ZrCuIn (P63/mmc)

ZrCuIn was derived from ZrAuIn (P63/mmc) by replacing Au by Cu.

The geometry is from r2SCAN (our DFT code, 500 eV cutoff) under symmetry constraints. Values from PBEsol (our DFT code) follow a separate relaxation.

Computing times, on virtual CPUs of a shared AMD EPYC server
Method | k-points | One run
r2SCAN (our DFT code) | 10×10×7 | 43 s on 1 CPU
PBEsol (our DFT code) | 10×10×7 | 21 s on 1 CPU
MS0 (VASP) | 10×10×7 | not given
r2SCAN+rVV10 (our DFT code) | 10×10×7 | 22 s on 1 CPU
HSE06 (our DFT code) | 8×8×6 | 32 s on 6 CPUs
HISS (our DFT code) | 8×8×6 | 34 s on 6 CPUs
One run is the wall time to compute the 6-atom cell from scratch, at fixed geometry with those k-points, plus any analysis of its bands, orbitals and charges, which differs between methods.

The plasma energy is the unscreened one, from the bands' slopes on the Fermi surface, which was sampled on a fine grid of its own, and not on the k-mesh. It is not the plasmon's energy, which is shifted by transitions between bands. Among metals that have been measured, Drude fits to optical data mostly come within 10% of such values for simple and noble metals. They are up to about 40% lower for transition metals and their compounds, and lower still for strongly correlated ones. The mean over directions is a root mean square. The resistivity is only the part that phonons cause in a perfect, ordered crystal, by the Boltzmann equation with harmonic phonons and no thermal expansion. In tests, half of 74 compounds measured 1.1 to 2 times r2SCAN's value, or 1.2 to 2.1 times PBEsol's, in part from their defects. A quarter measured more, carbides often several times as much, and a few about a third less than was computed. The mean over directions is the inverse of the mean conductivity, and is near a polycrystal's value.

Formation energy (eV/atom): r2SCAN gives −0.285, PBEsol gives −0.266
Volume per atom (Å³): r2SCAN gives 18.31, PBEsol gives 17.89
Resistivity from phonons at 300 K (mean over directions), in μΩ cm: r2SCAN gives 34.5, PBEsol gives 32.7
Drude plasma energy (mean over directions), in eV: r2SCAN gives 3.11, PBEsol gives 3.03

It has no band gap in r2SCAN, and the states at the Fermi level are mainly Zr d. It has none in HSE06 or HISS either.

At 0 K, r2SCAN finds no imaginary vibration in a supercell of 108 atoms, though the machine-learned potential PET-OMAD-S finds it unstable, with imaginary vibration in a supercell of 48 atoms (down to 29i cm⁻¹).

The crystal is hexagonal (P63/mmc). Its primitive cell in extended XYZ format, in Å:
6
Lattice="4.6228 0 0 -2.3114 4.0035 0 0 0 5.9358" pbc="T T T"
Zr 0 2.669 1.484
Zr 2.311 1.334 4.452
In 0 0 0
In 0 0 2.968
Cu 0 2.669 4.452
Cu 2.311 1.334 1.484